Relaxed structures: HgZnCl4

In a sheet of HgZnCl4, every Cl atom was replaced by Br or I. Each began in the structure of HgZnCl4, and the atoms and the in-plane lattice relaxed within its symmetry.

A sheet of HgZnCl4, relaxed in PBE (GPAW):
6
Lattice="6.5785 0 0 0 3.7808 0 0 0 15.9241" pbc="T T F"
Cl 1.312 1.89 6.515
Cl 4.29 0 6.577
Hg 0 0 7.962
Zn 3.289 1.89 7.962
Cl 2.289 0 9.347
Cl 5.267 1.89 9.409

A sheet of HgZnBr4, unstable to distortion according to a learned potential, relaxed in PBE (GPAW):
6
Lattice="6.7401 0 0 0 4.237 0 0 0 16.0619" pbc="T T F"
Br 1.534 2.119 6.445
Br 4.618 0 6.518
Hg 0 0 8.031
Zn 3.37 2.119 8.031
Br 2.122 0 9.544
Br 5.207 2.119 9.616

A sheet of HgZnI4, unstable to distortion according to a learned potential, relaxed in PBE (GPAW):
6
Lattice="7.259 0 0 0 4.7947 0 0 0 16.3299" pbc="T T F"
I 1.792 2.397 6.404
I 5.148 0 6.475
Hg 0 0 8.165
Zn 3.629 2.397 8.165
I 2.111 0 9.855
I 5.467 2.397 9.926

A sheet of HgZnBr4, held on the lattice of HgZnCl4, relaxed in PBE (GPAW):
6
Lattice="6.5874 0 0 0 3.7773 0 0 0 15.9241" pbc="T T F"
Br 1.266 1.889 6.292
Br 4.303 0 6.398
Hg 0 0 7.962
Zn 3.294 1.889 7.962
Br 2.284 0 9.526
Br 5.322 1.889 9.632
